Relaxed structures: Sc2RuIr

The outermost plane of Ir on both faces of a (110) film of Sc2RuIr was replaced by Co, Ag or Pt. The film has 16 atoms in its cell. They relaxed, at the in-plane lattice that an earlier step gave it.

A (110) film of Sc2RuIr, about 9 Å thick, relaxed in PBEsol:
16
Lattice="4.489 0 0 0 6.3484 0 0 0 19.7383" pbc="T T F"
Sc 0 1.585 6.494
Sc 0 4.763 6.494
Ir 2.244 0 6.639
Ru 2.244 3.174 6.614
Ru 0 0 8.721
Sc 2.244 1.591 8.749
Ir 0 3.174 8.728
Sc 2.244 4.758 8.749
Ir 2.244 0 11.01
Sc 0 1.584 10.989
Ru 2.244 3.174 11.017
Sc 0 4.765 10.989
Ru 0 0 13.125
Ir 0 3.174 13.099
Sc 2.244 1.589 13.244
Sc 2.244 4.759 13.244

A (110) film of Sc2RuIr, about 9 Å thick, with Co for the outermost Ir, spin-polarized, relaxed in PBEsol:
16
Lattice="4.489 0 0 0 6.3484 0 0 0 19.7503" pbc="T T F"
Sc 0 1.588 6.538
Sc 0 4.76 6.538
Ru 2.244 3.174 6.632
Co 2.244 0 6.787
Ru 0 0 8.699
Ir 0 3.174 8.736
Sc 2.244 1.588 8.755
Sc 2.244 4.76 8.755
Ir 2.244 0 11.014
Sc 0 1.586 10.995
Sc 0 4.762 10.995
Ru 2.244 3.174 11.051
Co 0 3.174 12.963
Ru 0 0 13.118
Sc 2.244 1.586 13.213
Sc 2.244 4.763 13.213

A (110) film of Sc2RuIr, about 9 Å thick, with Ag for the outermost Ir, relaxed in PBEsol:
16
Lattice="4.489 0 0 0 6.3484 0 0 0 19.7503" pbc="T T F"
Ag 2.244 0 6.484
Sc 0 1.685 6.476
Sc 0 4.663 6.476
Ru 2.244 3.174 6.618
Ru 0 0 8.664
Ir 0 3.174 8.73
Sc 2.244 1.618 8.776
Sc 2.244 4.731 8.776
Ir 2.244 0 11.02
Sc 0 1.557 10.974
Sc 0 4.792 10.974
Ru 2.244 3.174 11.086
Ru 0 0 13.132
Sc 2.244 1.489 13.274
Ag 0 3.174 13.266
Sc 2.244 4.859 13.274

A (110) film of Sc2RuIr, about 9 Å thick, with Pt for the outermost Ir, relaxed in PBEsol:
16
Lattice="4.489 0 0 0 6.3484 0 0 0 19.7503" pbc="T T F"
Sc 0 1.611 6.474
Sc 0 4.737 6.474
Pt 2.244 0 6.621
Ru 2.244 3.174 6.622
Ru 0 0 8.709
Ir 0 3.174 8.724
Sc 2.244 1.605 8.767
Sc 2.244 4.744 8.767
Ir 2.244 0 11.026
Sc 0 1.57 10.984
Ru 2.244 3.174 11.041
Sc 0 4.779 10.984
Ru 0 0 13.129
Pt 0 3.174 13.129
Sc 2.244 1.563 13.277
Sc 2.244 4.786 13.277
